Computed properties of AuInSn (P63mc)

The starting structure is a calculated one from the Alexandria database (agm002155081).

How was it computed?
r2SCAN: meta-GGA DFT (our DFT code), gave the structure
PBEsol: plane-wave DFT (our DFT code), relaxed for itself

Computing times, on virtual CPUs of a shared AMD EPYC server
Method | k-points | One run
r2SCAN (our DFT code) | 10×10×5 | 45 s on 1 CPU
PBEsol (our DFT code) | 10×10×5 | 39 s on 1 CPU
mBEEF (VASP) | 10×10×5 | not given
r2SCAN+rVV10 (VASP) | 10×10×5 | not given
HSE06 (our DFT code) | 8×8×4 | 64 s on 6 CPUs
HISS (our DFT code) | 8×8×4 | 65 s on 6 CPUs
One run is the wall time to compute the 6-atom cell from scratch, at fixed geometry with those k-points, plus any analysis of its bands, orbitals and charges, which differs between methods.

The plasma energy is the unscreened one, from the bands' slopes on the Fermi surface, which was sampled on a fine grid of its own, and not on the k-mesh. It is not the plasmon's energy, which is shifted by transitions between bands. Among metals that have been measured, Drude fits to optical data mostly come within 10% of such values for simple and noble metals. They are up to about 40% lower for transition metals and their compounds, and lower still for strongly correlated ones. The mean over directions is a root mean square. Spin-orbit coupling can matter with Au: in tests on metals with 5d elements, it lowered the plasma energy by 5% typically and 17% at most. The resistivity is only the part that phonons cause in a perfect, ordered crystal, by the Boltzmann equation with harmonic phonons and no thermal expansion. In tests, half of 74 compounds measured 1.1 to 2 times r2SCAN's value, or 1.2 to 2.1 times PBEsol's, in part from their defects. A quarter measured more, carbides often several times as much, and a few about a third less than was computed. Spin-orbit coupling is left out, and can matter with Au: in tests with Ta, W, Re, Ir and Pt, leaving it out put the resistivity 4 to 36% low. The mean over directions is the inverse of the mean conductivity, and is near a polycrystal's value.

Where are the atoms?
The crystal is hexagonal (P63mc). Its primitive cell in JSON:
{"lattice_angstrom": [[4.5227, 0.0, 0.0], [-2.2613, 3.9167, 0.0], [0.0, 0.0, 8.2302]], "species": ["In", "In", "Sn", "Sn", "Au", "Au"], "fractional": [[0.0, 0.0, 0.1349], [0.0, 0.0, 0.6349], [0.3333, 0.6667, 0.3617], [0.6667, 0.3333, 0.8617], [0.3333, 0.6667, 0.0036], [0.6667, 0.3333, 0.5036]]}

What does the calculation predict?
Formation energy (eV/atom): r2SCAN gives −0.126, PBEsol gives −0.153
Volume per atom (Å³): r2SCAN gives 24.30, PBEsol gives 23.75
Resistivity from phonons at 300 K (mean over directions), in μΩ cm: r2SCAN gives 23.5, PBEsol gives 19.5
Drude plasma energy (mean over directions), in eV: r2SCAN gives 7.08, PBEsol gives 7.01

It has no band gap in r2SCAN. It has none in HSE06 or HISS either.

What is known of its stability?
At 0 K, r2SCAN finds no imaginary vibration in a supercell of 108 atoms.